Relaxed structures: Mo4Se5S3

The amount of P in Mo4Se5S3 was varied, by putting it in place of one Se atom (site 2 of 5) in cells of 24 and 12 atoms. In each cell the atoms and the lattice relaxed.

Mo4Se5S3 (Cm), relaxed in r2SCAN+D3(BJ) (VASP):
{"group": "Cm", "cell": {"a": 26.181, "b": 3.251, "c": 5.623, "beta": 101.81}, "sites": [["Mo", "2a", 0.1256, 0.5, 0.2875], ["Mo", "2a", 0.1257, 0, 0.7871], ["Mo", "2a", 0.3731, 0.5, 0.2143], ["Mo", "2a", 0.3732, 0, 0.7089], ["S", "2a", 0.0669, 0, 0.3984], ["S", "2a", 0.1843, 0.5, 0.0105], ["S", "2a", 0.3143, 0.5, 0.4888], ["Se", "2a", 0.0595, 0.5, 0.8905], ["Se", "2a", 0.192, 0, 0.5162], ["Se", "2a", 0.3076, 0, 0.9828], ["Se", "2a", 0.4383, 0, 0.1072], ["Se", "2a", 0.4394, 0.5, 0.6079]]}

Mo4Se5S3 (Cm), relaxed in PBE+D3(BJ) (VASP):
{"group": "Cm", "cell": {"a": 25.634, "b": 3.229, "c": 5.582, "beta": 101.96}, "sites": [["Mo", "2a", 0.1255, 0.5, 0.2873], ["Mo", "2a", 0.1257, 0, 0.7868], ["Mo", "2a", 0.3731, 0.5, 0.2142], ["Mo", "2a", 0.3732, 0, 0.7094], ["S", "2a", 0.065, 0, 0.3965], ["S", "2a", 0.186, 0.5, 0.0121], ["S", "2a", 0.3125, 0.5, 0.4873], ["Se", "2a", 0.0574, 0.5, 0.8882], ["Se", "2a", 0.1941, 0, 0.5176], ["Se", "2a", 0.3055, 0, 0.9811], ["Se", "2a", 0.4405, 0, 0.1097], ["Se", "2a", 0.4415, 0.5, 0.6098]]}

Mo4Se5S3 (Cm), relaxed in optB88-vdW (CP2K):
{"group": "Cm", "cell": {"a": 26.648, "b": 3.295, "c": 5.698, "beta": 101.5}, "sites": [["Mo", "2a", 0.1259, 0.5, 0.2864], ["Mo", "2a", 0.1259, 0, 0.7858], ["Mo", "2a", 0.3728, 0.5, 0.2156], ["Mo", "2a", 0.373, 0, 0.71], ["S", "2a", 0.0676, 0, 0.3987], ["S", "2a", 0.1841, 0.5, 0.0076], ["S", "2a", 0.3144, 0.5, 0.4916], ["Se", "2a", 0.0598, 0.5, 0.8907], ["Se", "2a", 0.1922, 0, 0.5136], ["Se", "2a", 0.3075, 0, 0.9855], ["Se", "2a", 0.4378, 0, 0.107], ["Se", "2a", 0.439, 0.5, 0.6076]]}

P substituting for Se (site 2 of 5) in Mo4Se5S3 (Cm), 10% P, relaxed in r2SCAN+D3(BJ) (VASP):
24
Lattice="6.5082 -0.0018 0.0115 3.2526 5.6371 0.0112 -3.2314 0.0133 12.5646" pbc="T T T"
Se 1.627 0.926 1.558
Se 4.878 0.937 1.567
Se 3.259 3.761 1.597
Se 6.495 3.764 1.569
Mo 3.251 1.858 3.258
Mo 6.504 1.876 3.261
Mo 4.889 4.702 3.268
Mo 8.115 4.705 3.27
S 1.62 0.94 4.745
P 4.881 0.939 4.752
S 6.504 3.752 4.757
Se 3.241 3.751 4.922
Se 0.021 1.89 7.673
Se 4.917 4.718 7.693
S 3.287 1.888 7.88
S 1.651 4.72 7.88
Mo -1.6 0.955 9.374
Mo 1.653 0.956 9.372
Mo 0.027 3.771 9.371
Mo 3.28 3.772 9.376
S 0.023 1.893 10.875
S 4.903 4.709 10.882
Se 3.277 1.894 11.073
Se 1.651 4.709 11.073

P substituting for Se (site 2 of 5) in Mo4Se5S3 (Cm), 10% P, relaxed in PBE+D3(BJ) (VASP):
24
Lattice="6.4563 -0.0028 0.0124 3.2258 5.5928 0.0122 -3.2035 0.0151 12.2933" pbc="T T T"
Se 1.616 0.921 1.468
Se 4.839 0.929 1.479
Se 3.229 3.73 1.503
Se 6.447 3.734 1.481
Mo 3.225 1.844 3.189
Mo 6.453 1.861 3.19
Mo 4.848 4.664 3.194
Mo 8.05 4.667 3.202
S 1.605 0.931 4.685
P 4.843 0.931 4.716
S 6.45 3.721 4.698
Se 3.212 3.72 4.866
Se 0.019 1.875 7.456
Se 4.882 4.683 7.48
S 3.265 1.872 7.667
S 1.639 4.688 7.667
Mo -1.585 0.949 9.176
Mo 1.641 0.95 9.174
Mo 0.029 3.743 9.173
Mo 3.255 3.744 9.175
S 0.025 1.879 10.692
S 4.865 4.673 10.698
Se 3.253 1.881 10.892
Se 1.64 4.672 10.892

P substituting for Se (site 2 of 5) in Mo4Se5S3 (Cm), 10% P, relaxed in optB88-vdW (CP2K):
24
Lattice="6.5922 -0.0021 0.0211 3.2943 5.71 0.0205 -3.255 0.0234 12.8366" pbc="T T T"
Se 1.648 0.939 1.607
Se 4.941 0.95 1.621
Se 6.58 3.814 1.628
Se 3.3 3.811 1.653
Mo 3.29 1.881 3.343
Mo 6.587 1.9 3.351
Mo 4.95 4.764 3.356
Mo 8.216 4.765 3.364
S 1.637 0.951 4.845
P 4.939 0.95 4.853
S 6.583 3.799 4.866
Se 3.278 3.799 5.039
Se 0.045 1.926 7.846
Se 5.003 4.79 7.875
S 3.351 1.923 8.07
S 1.695 4.791 8.07
Mo -1.6 0.977 9.575
Mo 1.694 0.977 9.577
Mo 0.047 3.83 9.576
Mo 3.342 3.831 9.586
S 0.041 1.925 11.099
S 4.984 4.778 11.115
Se 3.337 1.927 11.313
Se 1.69 4.778 11.313

P substituting for Se (site 2 of 5) in Mo4Se5S3 (Cm), 20% P, relaxed in r2SCAN+D3(BJ) (VASP):
12
Lattice="-1.6283 2.8203 0 -4.877 -2.8157 0.0818 -3.41 -0.0886 12.5164" pbc="T T T"
Se -4.851 0.96 1.609
Se -1.598 0.957 1.601
Mo -4.816 -0.901 3.321
Mo -3.211 1.906 3.317
P -6.42 -1.826 4.836
S -4.834 0.969 4.812
Se -5.116 -1.073 7.646
S -3.473 1.755 7.811
Mo -5.084 0.825 9.324
Mo -6.708 -1.993 9.38
S -5.061 -1.042 10.845
Se -8.318 -1.042 11.087

P substituting for Se (site 2 of 5) in Mo4Se5S3 (Cm), 20% P, relaxed in PBE+D3(BJ) (VASP):
12
Lattice="-1.6163 2.7996 0 -4.8358 -2.7919 0.0865 -3.3946 -0.0935 12.239" pbc="T T T"
Se -1.59 0.949 1.509
Se -4.807 0.957 1.517
Mo -4.775 -0.89 3.244
Mo -3.183 1.895 3.244
S -4.794 0.965 4.748
P -6.359 -1.805 4.795
Se -5.094 -1.075 7.427
S -3.46 1.735 7.596
Mo -5.058 0.813 9.124
Mo -6.666 -1.982 9.183
S -5.031 -1.038 10.659
Se -8.263 -1.038 10.907

P substituting for Se (site 2 of 5) in Mo4Se5S3 (Cm), 20% P, relaxed in optB88-vdW (CP2K):
12
Lattice="-1.6499 2.8577 0 -4.9405 -2.8524 0.079 -3.4458 -0.0843 12.7794" pbc="T T T"
Se -4.917 0.971 1.649
Se -1.62 0.97 1.64
Mo -4.882 -0.914 3.392
Mo -3.257 1.93 3.385
P -6.512 -1.855 4.921
S -4.899 0.982 4.902
Se -5.167 -1.078 7.812
S -3.507 1.785 7.987
Mo -5.139 0.843 9.521
Mo -6.784 -2.012 9.573
S -5.117 -1.049 11.059
Se -8.414 -1.048 11.309
